Computed properties of AgBC (P63/mmc)

The starting structure is that of LiBC (P6_3/mmc), with Li replaced by Ag.

Method
Quantum ESPRESSO relaxed the cell in PBEsol, with PseudoDojo 0.4.1 norm-conserving PBEsol pseudopotentials, cutoffs of 80 Ry for the orbitals and 320 Ry for the density, and Gaussian smearing of 0.1 eV. A copy was also relaxed with BLYP (VASP).

Computing times, on virtual CPUs of a shared server
Method | k-points | One run
PBEsol (Quantum ESPRESSO) | 15×15×4 | 2.1 min on 2 CPUs
BLYP (VASP) | 15×15×4 | not given
SCAN (VASP) | 15×15×4 | not given
One run is the wall time to compute the 6-atom cell from scratch, at fixed geometry with those k-points, plus any analysis of its bands, orbitals and charges, which differs between methods.

A machine-learned potential finds that this structure, once disturbed, distorts and gains at least 75 meV per atom. The density of states is a broadened average over interpolated bands, and can be 20% or more from the value at the Fermi level itself. The formation energy's elemental references include diamond-cubic C. The k-mesh alone can make changes of about 3% in the density of states, so its trend here is hardly resolved.

Structure
Hexagonal, P63/mmc (No. 194), with a = 2.771 Å, c = 9.032 Å
B 2c (1/3, 2/3, 1/4)
C 2d (2/3, 1/3, 1/4)
Ag 2a (0, 0, 0)

Properties
Property | PBEsol | BLYP
Formation energy (eV/atom) | 0.354 | 0.242
Volume per atom (Å³) | 10.01 | 11.54
Density of states at E_F (states/eV per atom) | 0.15 | 0.28

It has no band gap in PBEsol. The machine-learned potential MACE-MPA-0 has no result, as it relaxes the crystal to another structure.

Stability
In PBEsol it is unstable against its elements.